Magnetic moments of Hf9Mo4Ni (P63/mmc)

The starting structure is Materials Project mp-1194426.

VASP relaxed the atoms and the lattice in PBE, with PBE PAW potentials (Ni_pv, Mo_pv, Hf_pv), a 520 eV cutoff, Gaussian smearing of 0.1 eV and 4×4×3 k-points along the computed cell's own vectors. The spins are collinear and spin–orbit coupling is left out, so no moment has an orbital part. An atom's moment is the part within a sphere round it, so the atoms' moments needn't add up to the cell's.

Computing times, on virtual CPUs of a shared Intel Xeon server
Method | k-points | Work | Runs | Total CPU time
PBE (VASP) | 4×4×3 | 1 cell of 28 atoms, relaxed | 3 | 2.9 h
A total includes any relaxation, mostly from another method's geometry, and further runs for band edges, spin states, other properties or references, whose cells and meshes can differ.

The PBE formation energy is against the pure elements, each relaxed by the same method, and has no fitted corrections. In a test on known compounds, such values lay typically 0.05 eV per atom from measured enthalpies, and over 0.18 in one case of ten. It doesn't show whether the crystal is stable against other compounds.

The crystal is hexagonal (P63/mmc). Its 28-atom cell in POSCAR format:
Hf9Mo4Ni
1.0
8.6765 0 0
-4.3383 7.5141 0
0 0 8.4389
Ni Mo Hf
2 8 18
Direct
0.3333 0.6667 0.25
0.6667 0.3333 0.75
0.8883 0.1117 0.25
0.8883 0.7765 0.25
0.2235 0.1117 0.25
0.1117 0.8883 0.75
0.1117 0.2235 0.75
0.7765 0.8883 0.75
0 0 0.5
0 0 0
0.2 0.8 0.443
0.2 0.4 0.443
0.6 0.8 0.443
0.8 0.2 0.557
0.8 0.6 0.557
0.4 0.2 0.557
0.8 0.2 0.943
0.8 0.6 0.943
0.4 0.2 0.943
0.2 0.8 0.057
0.2 0.4 0.057
0.6 0.8 0.057
0.5423 0.4577 0.25
0.5423 0.0847 0.25
0.9153 0.4577 0.25
0.4577 0.5423 0.75
0.4577 0.9153 0.75
0.0847 0.5423 0.75

Spin moments in μB, in the same order of atoms:
PBE: 0.00 0.00 0.00 0.00 0.00 0.00 0.00 0.00 0.00 0.00 0.00 0.00 0.00 0.00 0.00 0.00 0.00 0.00 0.00 0.00 0.00 0.00 0.00 0.00 0.00 0.00 0.00 0.00

Property | Method and value
Net spin moment of the 28-atom cell | PBE gives 0.00 μB
Formation energy | PBE gives −0.187 eV/atom
Volume | PBE gives 19.65 Å³ per atom

In PBE the state given has no atom with a moment of 0.1 μB or more, and no gap or one of under 0.1 eV. Its spins started with sizes of 1.5 μB on Ni. The crystal was first relaxed from a start with parallel spins, and one other pattern of signs was then tried at that geometry. That ended with much the same moments as the first. An order that wasn't tried may lie lower. The relaxation kept the symmetry of the atoms and their starting spins. Any distortions of under 0.02 Å were then averaged out.